Crystal record: Dy3CoHg2 (Fd-3m)

The starting structure is that of Zr3Au2Al (Fd-3m), with Zr replaced by Dy, Al replaced by Co, and Au replaced by Hg.

VASP relaxed the atoms and the lattice in PBE, with PBE PAW potentials (Co, Dy_3, Hg), a 520 eV cutoff, Gaussian smearing of 0.1 eV and 4×4×4 k-points along the computed cell's own vectors. The spins are collinear and spin–orbit coupling is left out, so no moment has an orbital part. An atom's moment is the part within a sphere round it, so the atoms' moments needn't add up to the cell's. In a test, such moments on V to Ni lay typically 0.2 to 0.4 μB from measured ordered moments. In a test, a search of spin orders like the one below ended with antiparallel spins for three in four known antiferromagnets, and with parallel ones for seven in eight ferromagnets.

Computing times, on virtual CPUs of a shared server
Method | k-points | Work | Runs | Total CPU time
PBE (VASP) | 4×4×4 | 1 cell of 24 atoms, relaxed | 4 | 5.1 h
A total includes any relaxation, mostly from another method's geometry, and further runs for band edges, spin states, other properties or references, whose cells and meshes can differ.

The 4f electrons of Dy are frozen in the core, as in Dy³⁺, so no computed moment includes theirs. By Hund's rules the free ion has 10 μB, from spin and orbit together, and a crystal's field can lower that. The PBE formation energy is against the pure elements, each relaxed by the same method, and has no fitted corrections. In a test on known compounds, such values lay typically 0.05 eV per atom from measured enthalpies, and over 0.18 in one case of ten. It doesn't show whether the crystal is stable against other compounds.

The crystal is cubic, Fd-3m (No. 227, origin choice 1), with a = 13.123 Å. These and the sites are of the conventional cell, and the computed one has 24 atoms.

Element | Site | Position | Spin moment in PBE, without the 4f electrons of Dy (μB)
Co | 16d | 0.1250, 0.1250, 0.6250 | 1.18
Dy | 48f | 0, 0, 0.2005 | −0.08
Hg | 32e | 0.0851, 0.0851, 0.4149 | −0.02

Property | Method and value
Net spin moment of the 24-atom cell, without the 4f electrons of Dy | PBE gives 3.07 μB
Formation energy | PBE gives −0.157 eV/atom
Volume | PBE gives 23.54 Å³ per atom

In PBE the state given has parallel spins, and no gap or one of under 0.1 eV. Its spins started with sizes of 2.5 μB on Co. The crystal was first relaxed from a start with parallel spins, and two other patterns of signs were then tried at that geometry. The first state is the one given. The nearest other had antiparallel spins that don't cancel, with a net moment of 1.71 μB for this cell, and lay 11 meV per atom of Co above it. An order that wasn't tried may lie lower. The relaxation kept the symmetry of the atoms and their starting spins. Any distortions of under 0.02 Å were then averaged out.